Crystal record: GeRuSi (F-43m)

This crystal was modelled from VCoSi (F-43m; itself made from CoSi2 by substitution) by replacing Co by Ru, then replacing V by Ge.

Method
The geometry is from PBEsol (VASP, 500 eV cutoff) under symmetry constraints. Values from the machine-learned potential SevenNet-l3i5 follow a separate relaxation.

Computing times, on virtual CPUs of a shared server
Method | k-points | One run
PBEsol (VASP) | 12×12×12 | 38 s on 1 CPU
SevenNet-l3i5 | n/a | under 1 s on 1 CPU
One run is the wall time to compute the 3-atom cell from scratch, at fixed geometry with those k-points, plus any analysis of its bands, orbitals and charges, which differs between methods.

A machine-learned potential finds that this structure, once disturbed, distorts and gains at least 139 meV per atom. The density of states is a broadened average over interpolated bands, and can be 20% or more from the value at the Fermi level itself. The Fermi velocity is from interpolated bands, which at times puts it 10 to 20% too low.

Properties
Property | PBEsol | SevenNet-l3i5
Formation energy (eV/atom) | −0.135 | −0.216
Volume per atom (Å³) | 15.86 | 16.23
Density of states at E_F (states/eV per atom) | 0.76 | n/a
Highest phonon at Γ (cm⁻¹) | 230 | 272
Mean Fermi velocity (10⁵ m/s) | 4.8 | n/a

It has no band gap in PBEsol, and the states at the Fermi level are mainly Ru d.

Stability
At 0 K, PBEsol finds no imaginary vibration at the zone centre, though SevenNet-l3i5 finds it unstable against strain.

Structure
The crystal is cubic (F-43m). Its primitive cell in JSON:
{"lattice_angstrom": [[0.0, 2.8763, 2.8763], [2.8763, 0.0, 2.8763], [2.8763, 2.8763, 0.0]], "species": ["Si", "Ge", "Ru"], "fractional": [[0.75, 0.75, 0.75], [0.25, 0.25, 0.25], [0.0, 0.0, 0.0]]}